Relaxed structures: PtS2

A uniaxial stress strained PtS2 along [1-100]. Positive strain is tensile. The atoms and the rest of the lattice relaxed, so that the only stress is the imposed one.

PtS2 (P-3m1), relaxed in PBE+D3(BJ) (VASP):
{"group": "P-3m1", "cell": {"a": 3.579, "c": 4.674}, "sites": [["Pt", "1a", 0, 0, 0], ["S", "2d", "1/3", "2/3", 0.2579]]}

PtS2 (P-3m1), relaxed in LDA (GPAW):
{"group": "P-3m1", "cell": {"a": 3.557, "c": 4.526}, "sites": [["Pt", "1a", 0, 0, 0], ["S", "2d", "1/3", "2/3", 0.2622]]}

PtS2 (P-3m1), relaxed in optB88-vdW (CP2K):
{"group": "P-3m1", "cell": {"a": 3.595, "c": 5.042}, "sites": [["Pt", "1a", 0, 0, 0], ["S", "2d", "1/3", "2/3", 0.2467]]}

PtS2 (P-3m1), +1% uniaxial strain along [1-100], relaxed in PBE+D3(BJ) (VASP):
{"group": "C2/m", "cell": {"a": 6.26, "b": 3.568, "c": 4.65, "beta": 90.4}, "sites": [["Pt", "2a", 0, 0, 0], ["S", "4i", 0.1666, 0.5, 0.7422]]}

PtS2 (P-3m1), +1% uniaxial strain along [1-100], relaxed in optB88-vdW (CP2K):
{"group": "C2/m", "cell": {"a": 6.289, "b": 3.586, "c": 5.009, "beta": 90.39}, "sites": [["Pt", "2a", 0, 0, 0], ["S", "4i", 0.1665, 0.5, 0.7531]]}

PtS2 (P-3m1), +2% uniaxial strain along [1-100], relaxed in PBE+D3(BJ) (VASP):
{"group": "C2/m", "cell": {"a": 6.323, "b": 3.558, "c": 4.627, "beta": 90.8}, "sites": [["Pt", "2a", 0, 0, 0], ["S", "4i", 0.1664, 0.5, 0.7423]]}

PtS2 (P-3m1), +2% uniaxial strain along [1-100], relaxed in optB88-vdW (CP2K):
{"group": "C2/m", "cell": {"a": 6.352, "b": 3.577, "c": 4.978, "beta": 90.75}, "sites": [["Pt", "2a", 0, 0, 0], ["S", "4i", 0.1664, 0.5, 0.7528]]}

PtS2 (P-3m1), +3% uniaxial strain along [1-100], relaxed in PBE+D3(BJ) (VASP):
{"group": "C2/m", "cell": {"a": 6.385, "b": 3.549, "c": 4.603, "beta": 91.16}, "sites": [["Pt", "2a", 0, 0, 0], ["S", "4i", 0.1662, 0.5, 0.7424]]}

PtS2 (P-3m1), +3% uniaxial strain along [1-100], relaxed in LDA (GPAW):
{"group": "C2/m", "cell": {"a": 6.347, "b": 3.526, "c": 4.467, "beta": 91.07}, "sites": [["Pt", "2a", 0, 0, 0], ["S", "4i", 0.1665, 0.5, 0.7386]]}

PtS2 (P-3m1), +3% uniaxial strain along [1-100], relaxed in r2SCAN+rVV10 (VASP) (doubtful: it relaxed to a cell whose proportions differ from the given one's by over 8%):
{"group": "C2/m", "cell": {"a": 6.342, "b": 3.53, "c": 5.0, "beta": 91.14}, "sites": [["Pt", "2a", 0, 0, 0], ["S", "4i", 0.1662, 0.5, 0.7592]]}

PtS2 (P-3m1), +3% uniaxial strain along [1-100], relaxed in optB88-vdW (CP2K):
{"group": "C2/m", "cell": {"a": 6.414, "b": 3.569, "c": 4.949, "beta": 91.07}, "sites": [["Pt", "2a", 0, 0, 0], ["S", "4i", 0.1662, 0.5, 0.7526]]}

PtS2 (P-3m1), +3% uniaxial strain along [1-100], other dimensions held, relaxed in PBE+D3(BJ) (VASP):
{"group": "C2/m", "cell": {"a": 6.384, "b": 3.579, "c": 4.675, "beta": 90.0}, "sites": [["Pt", "2a", 0, 0, 0], ["S", "4i", 0.1688, 0.5, 0.7473]]}

PtS2 (P-3m1), +3% uniaxial strain along [1-100], other dimensions held, relaxed in optB88-vdW (CP2K):
{"group": "C2/m", "cell": {"a": 6.414, "b": 3.595, "c": 5.042, "beta": 90.0}, "sites": [["Pt", "2a", 0, 0, 0], ["S", "4i", 0.1688, 0.5, 0.7578]]}
